Relaxed structures: CoPt7Ni6

A uniaxial stress strained CoPt7Ni6 along [001]. Positive strain is tensile. Indices refer to the conventional cell of the ordered crystal (C2/m). On the tetragonal axes of the simpler crystal in which Co and Ni aren't told apart, [001] is of the type <331>. The atoms and the rest of the lattice relaxed, so that the only stress is the imposed one.

CoPt7Ni6 (C2/m), +0.5% uniaxial strain along [001], spin-polarized, relaxed in LDA (VASP):
{"group": "C2/m", "cell": {"a": 8.023, "b": 3.756, "c": 11.899, "beta": 100.71}, "sites": [["Co", "2c", 0, 0, 0.5], ["Ni", "4i", 0.0689, 0.5, 0.3587], ["Ni", "4i", 0.1417, 0, 0.2144], ["Ni", "4i", 0.2138, 0.5, 0.0707], ["Pt", "2a", 0, 0, 0], ["Pt", "4i", 0.0718, 0.5, 0.8567], ["Pt", "4i", 0.1449, 0, 0.7143], ["Pt", "4i", 0.2152, 0.5, 0.5714]]}

CoPt7Ni6 (C2/m), +1% uniaxial strain along [001], spin-polarized, relaxed in LDA (VASP):
{"group": "C2/m", "cell": {"a": 8.015, "b": 3.747, "c": 11.959, "beta": 100.85}, "sites": [["Co", "2c", 0, 0, 0.5], ["Ni", "4i", 0.0689, 0.5, 0.3587], ["Ni", "4i", 0.1416, 0, 0.2145], ["Ni", "4i", 0.2137, 0.5, 0.0707], ["Pt", "2a", 0, 0, 0], ["Pt", "4i", 0.0719, 0.5, 0.8567], ["Pt", "4i", 0.1449, 0, 0.7143], ["Pt", "4i", 0.2153, 0.5, 0.5714]]}

CoPt7Ni6 (C2/m), +1.5% uniaxial strain along [001], spin-polarized, relaxed in LDA (VASP):
{"group": "C2/m", "cell": {"a": 8.008, "b": 3.739, "c": 12.018, "beta": 100.98}, "sites": [["Co", "2c", 0, 0, 0.5], ["Ni", "4i", 0.0688, 0.5, 0.3588], ["Ni", "4i", 0.1415, 0, 0.2145], ["Ni", "4i", 0.2137, 0.5, 0.0707], ["Pt", "2a", 0, 0, 0], ["Pt", "4i", 0.0719, 0.5, 0.8567], ["Pt", "4i", 0.145, 0, 0.7143], ["Pt", "4i", 0.2153, 0.5, 0.5714]]}

CoPt7Ni6 (C2/m), +1.5% uniaxial strain along [001], other dimensions held, spin-polarized, relaxed in LDA (VASP):
{"group": "C2/m", "cell": {"a": 8.034, "b": 3.764, "c": 12.018, "beta": 100.71}, "sites": [["Co", "2c", 0, 0, 0.5], ["Ni", "4i", 0.069, 0.5, 0.3587], ["Ni", "4i", 0.1417, 0, 0.2145], ["Ni", "4i", 0.2137, 0.5, 0.0706], ["Pt", "2a", 0, 0, 0], ["Pt", "4i", 0.0718, 0.5, 0.8566], ["Pt", "4i", 0.1448, 0, 0.7143], ["Pt", "4i", 0.2151, 0.5, 0.5714]]}
